Relaxed structures: Cu2ZnSiS2Te2

In Cu2ZnSiS2Te2, one S atom in 8 was replaced by Cl, As or Se. All runs used one cell of 32 atoms, in which the atoms and the lattice relaxed.

Cu2ZnSiS2Te2 (Fmm2), relaxed in PBEsol:
{"group": "Fmm2", "cell": {"a": 7.792, "b": 7.985, "c": 11.06}, "sites": [["Cu", "8b", 0.25, 0.25, 0.4993], ["S", "8d", 0.2314, 0, 0.4027], ["Si", "4a", 0, 0, 0.2879], ["Te", "8c", 0, 0.2439, 0.1469], ["Zn", "4a", 0, 0, 0.7905]]}

Cu2ZnSiS2Te2 (Fmm2), relaxed in r2SCAN+D4:
{"group": "Fmm2", "cell": {"a": 7.812, "b": 8.018, "c": 11.104}, "sites": [["Cu", "8b", 0.25, 0.25, 0.4998], ["S", "8d", 0.2298, 0, 0.4013], ["Si", "4a", 0, 0, 0.288], ["Te", "8c", 0, 0.2429, 0.1481], ["Zn", "4a", 0, 0, 0.7897]]}

Cl substituting for S in Cu2ZnSiS2Te2 (Fmm2), 1 in 8, spin-polarized, relaxed in r2SCAN:
32
Lattice="0 8.0516 0 8.1498 -4.0258 5.4424 8.2226 4.0258 -5.5449" pbc="T T T"
Te 8.224 5.983 -3.914
Te 8.224 10.12 -3.914
Zn 4.113 4.026 -2.418
Si 4.048 8.052 -2.442
Zn 7.846 8.052 -2.391
Si 8.118 4.026 -2.34
Si 12.656 8.052 -2.276
S 6.234 4.026 -1.171
S 9.921 4.026 -1.222
S 5.824 8.052 -1.155
S 14.5 8.052 -1.161
S 1.963 4.026 -1.118
S 14.7 4.026 -1.127
S 2.294 8.052 -1.107
Cl 9.763 8.052 -1.048
Cu 2.047 2.017 0.032
Cu 6.07 2.025 -0.027
Cu 14.375 1.997 -0.029
Cu 10.09 2.188 0.043
Cu 10.09 5.863 0.043
Cu 2.047 6.035 0.032
Cu 6.07 6.027 -0.027
Cu 14.375 6.055 -0.029
Te 12.233 2.058 1.402
Te 12.233 5.994 1.402
Te 8.112 1.969 1.596
Te 4.096 2.119 1.627
Te 4.096 5.932 1.627
Te 8.112 6.082 1.596
Zn 4.747 0 2.889
Si 8.273 0 3.13
Zn 8.337 4.026 3.166

Cl substituting for S in Cu2ZnSiS2Te2 (Fmm2), 1 in 8, spin-polarized, relaxed in PBEsol (doubtful):
32
Lattice="0 7.982 0 8.0726 -3.991 5.3941 8.1273 3.991 -5.4695" pbc="T T T"
Te 8.157 5.95 -3.88
Te 8.157 10.014 -3.88
Zn 4.06 3.991 -2.367
Si 3.967 7.982 -2.432
Zn 7.669 7.982 -2.369
Si 8.056 3.991 -2.321
Si 12.379 7.982 -2.005
S 9.882 3.991 -1.207
S 1.971 3.991 -1.083
S 6.168 3.991 -1.137
S 14.522 3.991 -1.098
S 2.238 7.982 -1.064
S 5.722 7.982 -1.109
S 14.385 7.982 -1.118
Cl 9.555 7.982 -1.014
Cu 6.014 2.012 -0.024
Cu 14.249 1.98 -0.034
Cu 10 2.129 0
Cu 10 5.853 0
Cu 6.014 5.97 -0.024
Cu 14.249 6.002 -0.034
Cu 2.093 2.007 0.055
Cu 2.093 5.975 0.055
Te 12.118 2.014 1.366
Te 12.118 5.968 1.366
Te 8.037 1.972 1.563
Te 4.087 2.147 1.64
Te 4.087 5.835 1.64
Te 8.037 6.01 1.563
Zn 4.604 0 2.876
Si 8.198 0 3.099
Zn 8.26 3.991 3.161

Cl substituting for S in Cu2ZnSiS2Te2 (Fmm2), 1 in 8, spin-polarized, relaxed in r2SCAN+D4:
32
Lattice="0 8.0203 0 8.0836 -4.0101 5.4275 8.1449 4.0101 -5.5133" pbc="T T T"
Te 8.153 5.966 -3.894
Te 8.153 10.075 -3.894
Zn 4.076 4.01 -2.383
Si 4.011 8.02 -2.426
Zn 7.775 8.02 -2.371
Si 8.075 4.01 -2.333
Si 12.527 8.02 -2.247
S 6.201 4.01 -1.156
S 9.898 4.01 -1.228
S 1.937 4.01 -1.115
S 14.535 4.01 -1.117
S 2.266 8.02 -1.093
S 5.775 8.02 -1.135
S 14.371 8.02 -1.138
Cl 9.694 8.02 -1.039
Cu 2.037 2.015 0.028
Cu 6.022 2.017 -0.025
Cu 14.248 1.995 -0.025
Cu 10.019 2.175 0.038
Cu 10.019 5.845 0.038
Cu 2.037 6.005 0.028
Cu 6.022 6.003 -0.025
Cu 14.248 6.026 -0.025
Te 12.135 2.043 1.419
Te 12.135 5.978 1.419
Te 8.046 1.967 1.589
Te 4.061 2.114 1.625
Te 4.061 5.906 1.625
Te 8.046 6.053 1.589
Zn 4.557 0 2.959
Si 8.184 0 3.114
Zn 8.267 4.01 3.161

As substituting for S in Cu2ZnSiS2Te2 (Fmm2), 1 in 8, relaxed in r2SCAN:
32
Lattice="0 8.0825 0 7.7342 -4.0412 5.6679 7.7386 4.0412 -5.674" pbc="T T T"
Te 7.715 6.012 -4.022
Te 7.715 10.153 -4.022
Si 7.742 4.041 -2.458
Zn 11.588 4.041 -2.459
Zn 3.865 4.041 -2.42
Si 3.907 8.082 -2.368
Zn 7.804 8.082 -2.383
Si 11.573 8.082 -2.404
S 5.969 4.041 -1.155
S 9.518 4.041 -1.164
S 1.78 4.041 -1.127
S 13.671 4.041 -1.141
S 2.101 8.082 -1.113
S 5.694 8.082 -1.126
S 13.395 8.082 -1.138
As 9.76 8.082 -0.989
Cu 1.937 2.023 0.005
Cu 5.835 2.025 -0.025
Cu 13.512 2.014 -0.028
Cu 9.656 2.105 0.025
Cu 9.656 5.977 0.025
Cu 1.937 6.059 0.005
Cu 5.835 6.057 -0.025
Cu 13.512 6.068 -0.028
Te 3.898 2.088 1.648
Te 3.898 5.995 1.648
Te 7.731 1.991 1.724
Te 11.593 2.103 1.695
Te 11.593 5.98 1.695
Te 7.731 6.092 1.724
Si 7.728 0 3.264
Zn 7.72 4.041 3.341

As substituting for S in Cu2ZnSiS2Te2 (Fmm2), 1 in 8, relaxed in PBEsol:
32
Lattice="0 8.0221 0 7.6534 -4.011 5.6327 7.6574 4.011 -5.6383" pbc="T T T"
Te 7.632 5.982 -4.007
Te 7.632 10.062 -4.007
Si 7.661 4.011 -2.45
Zn 3.825 4.011 -2.391
Zn 11.473 4.011 -2.433
Si 3.872 8.022 -2.357
Zn 7.712 8.022 -2.359
Si 11.452 8.022 -2.392
S 1.779 4.011 -1.1
S 5.891 4.011 -1.128
S 9.436 4.011 -1.144
S 13.511 4.011 -1.114
S 2.068 8.022 -1.083
S 5.657 8.022 -1.097
S 13.268 8.022 -1.111
As 9.65 8.022 -0.955
Cu 1.916 2.009 -0.011
Cu 5.774 2.012 -0.042
Cu 13.368 2.001 -0.044
Cu 9.549 2.106 0.021
Cu 9.549 5.916 0.021
Cu 1.916 6.013 -0.011
Cu 5.774 6.01 -0.042
Cu 13.368 6.021 -0.044
Te 3.859 2.063 1.627
Te 3.859 5.959 1.627
Te 7.645 1.99 1.705
Te 11.47 2.075 1.673
Te 11.47 5.947 1.673
Te 7.645 6.032 1.705
Si 7.648 0 3.238
Zn 7.649 4.011 3.338

As substituting for S in Cu2ZnSiS2Te2 (Fmm2), 1 in 8, relaxed in r2SCAN+D4:
32
Lattice="0 8.051 0 7.6923 -4.0255 5.6467 7.696 4.0255 -5.6519" pbc="T T T"
Te 7.672 5.992 -4.007
Te 7.672 10.11 -4.007
Si 7.7 4.026 -2.451
Zn 3.844 4.026 -2.404
Zn 11.525 4.026 -2.444
Si 3.887 8.051 -2.361
Zn 7.757 8.051 -2.371
Si 11.509 8.051 -2.395
S 9.47 4.026 -1.159
S 1.774 4.026 -1.121
S 5.933 4.026 -1.148
S 13.592 4.026 -1.134
S 2.089 8.051 -1.104
S 5.669 8.051 -1.119
S 13.324 8.051 -1.131
As 9.704 8.051 -0.981
Cu 1.927 2.016 0.001
Cu 5.804 2.018 -0.028
Cu 13.436 2.007 -0.032
Cu 9.603 2.1 0.025
Cu 1.927 6.035 0.001
Cu 5.804 6.033 -0.028
Cu 9.603 5.951 0.025
Cu 13.436 6.044 -0.032
Te 3.877 2.077 1.642
Te 3.877 5.974 1.642
Te 7.688 1.988 1.719
Te 11.53 2.091 1.689
Te 11.53 5.96 1.689
Te 7.688 6.063 1.719
Si 7.685 0 3.248
Zn 7.682 4.026 3.336

Se substituting for S in Cu2ZnSiS2Te2 (Fmm2), 1 in 8, relaxed in r2SCAN:
32
Lattice="0 8.0729 0 7.8797 -4.0364 5.5868 7.8878 4.0364 -5.5983" pbc="T T T"
Te 7.884 5.983 -3.966
Te 7.884 10.163 -3.966
Zn 3.941 4.036 -2.367
Si 7.886 4.036 -2.388
Zn 11.836 4.036 -2.389
Si 3.952 8.073 -2.358
Zn 7.817 8.073 -2.415
Si 11.88 8.073 -2.42
S 1.81 4.036 -1.112
S 6.089 4.036 -1.122
S 9.701 4.036 -1.14
S 13.957 4.036 -1.122
S 2.148 8.073 -1.104
S 5.758 8.073 -1.111
Se 9.974 8.073 -1.07
S 13.645 8.073 -1.119
Cu 1.972 2.023 -0.006
Cu 5.923 2.022 -0.014
Cu 13.79 2.019 -0.017
Cu 1.972 6.05 -0.006
Cu 5.923 6.051 -0.014
Cu 13.79 6.054 -0.017
Cu 9.842 2.128 0.079
Cu 9.842 5.945 0.079
Te 3.951 2.075 1.627
Te 3.951 5.998 1.627
Te 7.865 1.968 1.677
Te 11.837 2.088 1.661
Te 11.837 5.985 1.661
Te 7.865 6.105 1.677
Si 7.882 0 3.224
Zn 7.886 4.036 3.255

Se substituting for S in Cu2ZnSiS2Te2 (Fmm2), 1 in 8, relaxed in PBEsol:
32
Lattice="0 8.0104 0 7.8176 -4.0052 5.543 7.826 4.0052 -5.5549" pbc="T T T"
Te 7.823 5.947 -3.95
Te 7.823 10.074 -3.95
Si 7.829 4.005 -2.374
Zn 11.745 4.005 -2.356
Zn 7.752 8.01 -2.388
Si 11.788 8.01 -2.406
Zn 3.912 4.005 -2.332
Si 3.919 8.01 -2.345
S 1.813 4.005 -1.086
S 6.028 4.005 -1.097
S 9.645 4.005 -1.113
S 13.833 4.005 -1.095
S 2.113 8.01 -1.077
S 5.727 8.01 -1.087
S 13.553 8.01 -1.09
Se 9.881 8.01 -1.044
Cu 1.959 2.007 -0.014
Cu 5.874 2.006 -0.029
Cu 13.681 2.004 -0.027
Cu 1.959 6.003 -0.014
Cu 5.874 6.004 -0.029
Cu 13.681 6.007 -0.027
Cu 9.762 2.11 0.076
Cu 9.762 5.901 0.076
Te 3.924 2.047 1.601
Te 11.745 2.059 1.634
Te 3.924 5.963 1.601
Te 11.745 5.951 1.634
Te 7.795 1.965 1.651
Te 7.795 6.045 1.651
Si 7.821 0 3.194
Zn 7.824 4.005 3.247

Se substituting for S in Cu2ZnSiS2Te2 (Fmm2), 1 in 8, relaxed in r2SCAN+D4:
32
Lattice="0 8.0403 0 7.8395 -4.0201 5.5635 7.8474 4.0201 -5.5748" pbc="T T T"
Te 7.843 5.963 -3.951
Te 7.843 10.118 -3.951
Si 7.847 4.02 -2.382
Zn 11.775 4.02 -2.372
Si 3.932 8.04 -2.351
Zn 7.776 8.04 -2.4
Si 11.818 8.04 -2.413
Zn 3.922 4.02 -2.347
S 1.803 4.02 -1.106
S 6.056 4.02 -1.115
S 9.657 4.02 -1.135
S 13.882 4.02 -1.116
S 2.133 8.04 -1.098
S 5.732 8.04 -1.104
Se 9.92 8.04 -1.063
S 13.578 8.04 -1.112
Cu 1.962 2.014 -0.009
Cu 5.893 2.014 -0.017
Cu 13.718 2.011 -0.021
Cu 1.962 6.026 -0.009
Cu 5.893 6.026 -0.017
Cu 13.718 6.029 -0.021
Cu 9.793 2.119 0.077
Cu 9.793 5.922 0.077
Te 3.931 2.063 1.619
Te 3.931 5.977 1.619
Te 7.824 1.964 1.669
Te 11.778 2.075 1.654
Te 11.778 5.966 1.654
Te 7.824 6.076 1.669
Si 7.841 0 3.207
Zn 7.846 4.02 3.25
